Relaxed structures: La2Si2O7

A uniaxial stress strained La2Si2O7 along [001]. Positive strain is tensile. Indices refer to the conventional cell of the ordered crystal (Fd-3m). The atoms and the rest of the lattice relaxed, so that the only stress is the imposed one.

La2Si2O7 (Fd-3m), -0.8% uniaxial strain along [001], relaxed in PBE:
{"group": "I4_1/amd", "origin": 2, "cell": {"a": 7.138, "c": 9.989}, "sites": [["La", "8c", 0, 0, 0], ["O", "4a", 0, 0.25, 0.875], ["O", "8e", 0, 0.25, 0.1838], ["O", "16g", 0.1901, 0.0599, 0.375], ["Si", "8d", 0, 0, 0.5]]}

La2Si2O7 (Fd-3m), -1.6% uniaxial strain along [001], relaxed in PBE:
{"group": "I4_1/amd", "origin": 2, "cell": {"a": 7.157, "c": 9.908}, "sites": [["La", "8c", 0, 0, 0], ["O", "4a", 0, 0.25, 0.875], ["O", "8e", 0, 0.25, 0.183], ["O", "16g", 0.1897, 0.0603, 0.375], ["Si", "8d", 0, 0, 0.5]]}

La2Si2O7 (Fd-3m), -2.4% uniaxial strain along [001], relaxed in PBE:
{"group": "I4_1/amd", "origin": 2, "cell": {"a": 7.175, "c": 9.828}, "sites": [["La", "8c", 0, 0, 0], ["O", "4a", 0, 0.25, 0.875], ["O", "8e", 0, 0.25, 0.1823], ["O", "16g", 0.1893, 0.0607, 0.375], ["Si", "8d", 0, 0, 0.5]]}

La2Si2O7 (Fd-3m), -2.4% uniaxial strain along [001], other dimensions held, relaxed in PBE:
{"group": "I4_1/amd", "origin": 2, "cell": {"a": 7.12, "c": 9.828}, "sites": [["La", "8c", 0, 0, 0], ["O", "4a", 0, 0.25, 0.875], ["O", "8e", 0, 0.25, 0.183], ["O", "16g", 0.1895, 0.0605, 0.375], ["Si", "8d", 0, 0, 0.5]]}
